Relaxed structures: SnSeClI

In SnSeClI, every Se atom was replaced by S or Te. Each began in the structure of SnSeClI, and the atoms and the lattice relaxed within its symmetry.

SnSClI (Cm), held on the lattice of SnSeClI, relaxed in PBE+D3(BJ):
{"group": "Cm", "cell": {"a": 14.316, "b": 3.943, "c": 18.524, "beta": 98.41}, "sites": [["Cl", "2a", 0.0836, 0, 0.5605], ["Cl", "2a", 0.2003, 0.5, 0.9608], ["Cl", "2a", 0.3815, 0.5, 0.4012], ["Cl", "2a", 0.46, 0, 0.1202], ["I", "2a", 0.095, 0.5, 0.3674], ["I", "2a", 0.2261, 0.5, 0.1761], ["I", "2a", 0.2357, 0, 0.7602], ["I", "2a", 0.4138, 0, 0.591], ["S", "2a", 0.0021, 0, 0.7857], ["S", "2a", 0.0999, 0.5, 0.7743], ["S", "2a", 0.3157, 0.5, 0.6073], ["S", "2a", 0.4609, 0.5, 0.8862], ["Sn", "2a", 0.0911, 0, 0.9976], ["Sn", "2a", 0.2041, 0, 0.4758], ["Sn", "2a", 0.2967, 0, 0.3131], ["Sn", "2a", 0.4335, 0.5, 0.2225]]}
